Relaxed structures: PdSnS4

Sheets with different numbers of (100) layers were taken from layered PdSnS4, stacked as in the bulk. Indices refer to the conventional cell of the ordered crystal (P2/m). On the hexagonal axes of the simpler crystal in which Pd and Sn aren't told apart, (100) is of the type {0001}. Each sheet stands free in vacuum, and its atoms and in-plane lattice relaxed.

PdSnS4 (P2/m), relaxed in HSE06+D3 (VASP):
{"group": "P2/m", "cell": {"a": 5.67, "b": 3.586, "c": 6.151, "beta": 91.05}, "sites": [["Pd", "1a", 0, 0, 0], ["S", "2m", 0.2465, 0, 0.3191], ["S", "2n", 0.2267, 0.5, 0.8568], ["Sn", "1f", 0, 0.5, 0.5]]}

A sheet of PdSnS4 (P2/m), 1 layer, relaxed in HSE06+D3 (VASP):
6
Lattice="3.5745 0 0 0 6.1446 0 0 0 15.8713" pbc="T T F"
S 0 4.211 6.536
S 1.787 0.898 6.635
Pd 0 0 7.936
Sn 1.787 3.072 7.936
S 1.787 5.246 9.236
S 0 1.933 9.335

A sheet of PdSnS4 (P2/m), 1 layer, relaxed in rVV10 (our DFT code):
6
Lattice="3.6543 0 0 0 6.2931 0 0 0 15.8713" pbc="T T F"
S 0 4.314 6.501
S 1.827 0.923 6.6
Pd 0 0 7.936
Sn 1.827 3.147 7.936
S 1.827 5.37 9.271
S 0 1.979 9.37

A sheet of PdSnS4 (P2/m), 1 layer, relaxed in r2SCAN+D3(BJ) (our DFT code):
6
Lattice="3.589 0 0 0 6.1753 0 0 0 15.8713" pbc="T T F"
S 0 4.227 6.524
S 1.794 0.909 6.621
Pd 0 0 7.936
Sn 1.794 3.088 7.936
S 1.794 5.266 9.25
S 0 1.948 9.347

A sheet of PdSnS4 (P2/m), 1 layer, relaxed in LDA (SIESTA):
6
Lattice="3.5657 0 0 0 6.1414 0 0 0 15.8713" pbc="T T F"
S 0 4.226 6.517
S 1.783 0.885 6.624
Pd 0 0 7.936
Sn 1.783 3.071 7.936
S 1.783 5.257 9.247
S 0 1.916 9.355

A sheet of PdSnS4 (P2/m), 2 layers, relaxed in HSE06+D3 (VASP):
12
Lattice="3.5798 0 0 0 6.1466 0 0 0 21.2188" pbc="T T F"
S 0 4.214 6.354
S 1.79 0.902 6.455
Sn 1.79 3.074 7.749
Pd 0 6.146 7.753
S 1.79 5.247 9.042
S 0 1.938 9.152
S 0 4.122 12.067
S 1.79 0.813 12.177
Sn 1.79 2.985 13.47
Pd 0 6.061 13.466
S 1.79 5.158 14.764
S 0 1.845 14.865

A sheet of PdSnS4 (P2/m), 2 layers, relaxed in rVV10 (our DFT code):
12
Lattice="3.6752 0 0 0 6.3166 0 0 0 21.2188" pbc="T T F"
S 0 4.316 6.49
S 1.838 0.912 6.593
Sn 1.838 3.138 7.905
Pd 0 6.293 7.929
S 1.838 5.364 9.241
S 0 1.978 9.36
S 0 4.249 11.859
S 1.838 0.863 11.978
Sn 1.838 3.089 13.314
Pd 0 6.251 13.29
S 1.838 5.315 14.625
S 0 1.911 14.729

A sheet of PdSnS4 (P2/m), 2 layers, relaxed in r2SCAN+D3(BJ) (our DFT code):
12
Lattice="3.5984 0 0 0 6.1828 0 0 0 21.2188" pbc="T T F"
S 0 4.218 6.437
S 1.799 0.9 6.535
Sn 1.799 3.075 7.84
Pd 0 6.164 7.847
S 1.799 5.255 9.146
S 0 1.939 9.26
S 0 4.157 11.958
S 1.799 0.841 12.073
Sn 1.799 3.021 13.379
Pd 0 6.114 13.371
S 1.799 5.195 14.684
S 0 1.877 14.782

A sheet of PdSnS4 (P2/m), 2 layers, relaxed in LDA (SIESTA):
12
Lattice="3.6048 0 0 0 6.1915 0 0 0 21.2188" pbc="T T F"
S 0 4.228 6.775
S 1.802 0.837 6.893
Sn 1.802 3.04 8.141
Pd 0 6.133 8.21
S 1.802 5.227 9.482
S 0 1.905 9.606
S 0 4.199 11.613
S 1.802 0.876 11.737
Pd 0 6.162 13.009
Sn 1.802 3.064 13.078
S 1.802 5.267 14.326
S 0 1.876 14.444
